Computed properties of Ba2PdPtTe2 (Pc)

Ba2PdPtTe2 was built from BaPdTe (I41md) by replacing 50% of the Pd by Pt in an ordered pattern.

How was it computed?
Structure relaxed by PBEsol in our DFT code. Relaxed separately: the hybrid HSE06 (our DFT code), the machine-learned potential SevenNet-l3i5 and r2SCAN (our DFT code).

Computing times, on virtual CPUs of a shared AMD EPYC server
Method | k-points | One run
PBEsol (our DFT code) | 5×5×5 | 2.5 min on 1 CPU
r2SCAN (our DFT code) | 5×5×5 | 84 s on 2 CPUs
mBEEF (VASP) | 5×5×5 | not given
HISS (our DFT code) | 5×5×5 | 2.1 min on 8 CPUs
HSE06 (our DFT code) | 5×5×5 | 2.1 min on 8 CPUs
SevenNet-l3i5 | n/a | under 1 s on 1 CPU
One run is the wall time to compute the 12-atom cell from scratch, at fixed geometry with those k-points, plus any analysis of its bands, orbitals and charges, which differs between methods.

Spin-orbit coupling is left out of the properties listed below, though the crystal holds Pt and Te.

What does the calculation predict?
Property | PBEsol | HSE06 | SevenNet-l3i5 | r2SCAN
Band gap (eV) | 0.02 | 0.66 | n/a | 0.18
Formation energy (eV/atom) | −1.155 | −1.398 | −1.194 | −1.318
Volume per atom (Å³) | 28.20 | 29.20 | 30.23 | 29.36
Bulk modulus (GPa) | n/a | n/a | 60 | 60
Harmonic-mean electron mass (m_e) | n/a | 0.134 | n/a | n/a
Harmonic-mean hole mass (m_e) | n/a | 0.21 | n/a | n/a
Shear modulus (GPa) | n/a | n/a | 20 | 25
Debye temperature from elasticity (K) | n/a | n/a | 175 | 193

The hybrid HISS in our DFT code disagrees on the band gap, giving 0.91 eV.

What is known of its stability?
At 0 K, PBEsol finds no imaginary vibration at the zone centre.

Where are the atoms?
{"space_group": "Pc (No. 7)", "abc_angstrom": [6.497, 6.498, 8.65], "angles": [90, 112.09, 90], "sites": [["Pt", "2a", 0.4175, 0.3764, 0.3347], ["Pd", "2a", 0.9168, 0.1254, 0.8333], ["Te", "2a", 0.0835, 0.1253, 0.1678], ["Te", "2a", 0.5848, 0.6252, 0.1685], ["Ba", "2a", 0.0019, 0.3758, 0.4998], ["Ba", "2a", 0.4977, 0.1259, 0.0001]]}